Relaxed structures: Al2InN3

Films of Al2InN3 with (10-10) faces were cut to different thicknesses. Each has the bulk's composition, and bare surfaces. Indices refer to the conventional cell of the ordered crystal (P-3m1). The in-plane lattice was held at the bulk's, and all atoms relaxed.

Al2InN3 (P-3m1), relaxed in PBE (Quantum ESPRESSO):
{"group": "P-3m1", "cell": {"a": 3.028, "c": 7.517}, "sites": [["Al", "2d", "1/3", "2/3", 0.3443], ["In", "1a", 0, 0, 0], ["N", "1b", 0, 0, 0.5], ["N", "2d", "1/3", "2/3", 0.8038]]}

The (10-10) surface of Al2InN3 (P-3m1), 5.2 Å film, relaxed in PBE (Quantum ESPRESSO):
12
Lattice="3.0282 0 0 0 7.5167 0 0 0 17.3693" pbc="T T F"
Al 0 3.172 6.788
N 0 6.118 6.79
In 1.514 7.512 6.995
N 1.514 3.873 7.565
N 0 1.538 7.716
Al 0 5.172 8.422
Al 1.514 2.344 8.948
N 1.514 5.979 9.653
N 0 3.644 9.805
In 0 0.005 10.374
N 1.514 1.399 10.579
Al 1.514 4.344 10.581

The (10-10) surface of Al2InN3 (P-3m1), 7.9 Å film, relaxed in PBE (Quantum ESPRESSO):
18
Lattice="3.0282 0 0 0 7.5167 0 0 0 19.9909" pbc="T T F"
N 0 6.144 6.545
Al 0 2.886 6.957
In 1.514 7.507 6.956
N 1.514 3.779 7.53
N 0 1.431 8.1
Al 0 5.183 8.204
Al 1.514 2.621 9.218
N 1.514 6.064 9.227
In 0 0 9.995
N 0 3.758 9.995
N 1.514 1.453 10.764
Al 1.514 4.895 10.773
Al 0 2.333 11.787
N 0 6.086 11.891
N 1.514 3.737 12.461
In 1.514 0.01 13.035
Al 0 4.63 13.033
N 0 1.373 13.446

The (10-10) surface of Al2InN3 (P-3m1), 10.5 Å film, relaxed in PBE (Quantum ESPRESSO):
24
Lattice="3.0282 0 0 0 7.5167 0 0 0 22.6125" pbc="T T F"
N 0 6.143 6.516
In 1.514 7.511 6.895
Al 0 2.895 6.982
N 1.514 3.787 7.55
N 0 1.429 8.092
Al 0 5.211 8.2
N 1.514 6.05 9.212
Al 1.514 2.659 9.259
In 0 0.033 9.902
N 0 3.737 10.048
N 1.514 1.448 10.811
Al 1.514 4.954 10.865
Al 0 2.563 11.748
N 0 6.069 11.801
N 1.514 3.78 12.565
In 1.514 7.484 12.71
N 0 1.467 13.4
Al 0 4.857 13.353
Al 1.514 2.305 14.412
N 1.514 6.088 14.521
N 0 3.73 15.062
Al 1.514 4.621 15.631
In 0 0.005 15.718
N 1.514 1.374 16.097

The (10-10) surface of Al2InN3 (P-3m1), 13.1 Å film, relaxed in PBE (Quantum ESPRESSO):
30
Lattice="3.0282 0 0 0 7.5167 0 0 0 25.2341" pbc="T T F"
N 0 6.128 6.499
In 1.514 7.501 6.87
Al 0 2.89 6.993
N 1.514 3.781 7.563
N 0 1.408 8.07
Al 0 5.215 8.192
N 1.514 6.042 9.203
Al 1.514 2.68 9.283
In 0 0.033 9.866
N 0 3.729 10.073
N 1.514 1.448 10.813
Al 1.514 4.972 10.895
Al 0 2.595 11.771
N 0 6.054 11.784
In 1.514 0 12.617
N 1.514 3.758 12.617
N 0 1.463 13.45
Al 0 4.922 13.463
Al 1.514 2.545 14.339
N 1.514 6.068 14.421
N 0 3.788 15.161
In 0 7.484 15.368
N 1.514 1.474 16.031
Al 1.514 4.836 15.951
Al 0 2.302 17.042
N 0 6.109 17.164
N 1.514 3.736 17.672
Al 0 4.627 18.241
In 1.514 0.016 18.364
N 0 1.388 18.736
